Crystal record: Sr2PtCu (P63/mmc)

This crystal was derived from Sr2NiCu (P63/mmc) by replacing Ni by Pt.

Structure relaxed by PBEsol in our DFT code. Relaxed separately: the hybrid HSE06 (our DFT code), the machine-learned potential PET-OMat-S and r2SCAN (our DFT code).

Computing times, on virtual CPUs of a shared Intel Xeon server
Method | k-points | One run
PBEsol (our DFT code) | 11×11×3 | 60 s on 1 CPU
TM (VASP) | 11×11×3 | not given
r2SCAN (our DFT code) | 11×11×3 | 62 s on 1 CPU
HSE06 (our DFT code) | 9×9×3 | 76 s on 8 CPUs
PET-OMat-S | n/a | under 1 s on 1 CPU
One run is the wall time to compute the 8-atom cell from scratch, at fixed geometry with those k-points, plus any analysis of its bands, orbitals and charges, which differs between methods.

HSE06 tends to make a metal's bands too wide and its moments too large, so a GGA is often nearer to measurement. The density of states is a broadened average over interpolated bands, and can be 20% or more from the value at the Fermi level itself.

data_Sr2PtCu
_symmetry_space_group_name_H-M 'P63/mmc'
_symmetry_Int_Tables_number 194
_cell_length_a 4.328
_cell_length_b 4.328
_cell_length_c 15.296
_cell_angle_alpha 90
_cell_angle_beta 90
_cell_angle_gamma 120
loop_
_atom_site_label
_atom_site_fract_x
_atom_site_fract_y
_atom_site_fract_z
Pt1 0 0 0.25
Cu1 0.3333 0.6667 0.25
Sr1 0.6667 0.3333 0.1255

At 0 K, PBEsol finds no imaginary vibration at the zone centre.

Property | PBEsol | HSE06 | PET-OMat-S | r2SCAN
Formation energy (eV/atom) | −0.436 | −0.510 | −0.482 | −0.521
Volume per atom (Å³) | 31.02 | 32.95 | 32.24 | 32.14
Bulk modulus (GPa) | 27 | 25 | 31 | 27
Density of states at E_F (states/eV per atom) | 0.68 | 0.59 | n/a | 0.68
Shear modulus (GPa) | 11 | 10 | 13 | 11
Debye temperature from elasticity (K) | 146 | 141 | 161 | 146
Highest phonon at Γ (cm⁻¹) | 200 | 185 | 182 | 192

It has no band gap in PBEsol. It has none in HSE06 either.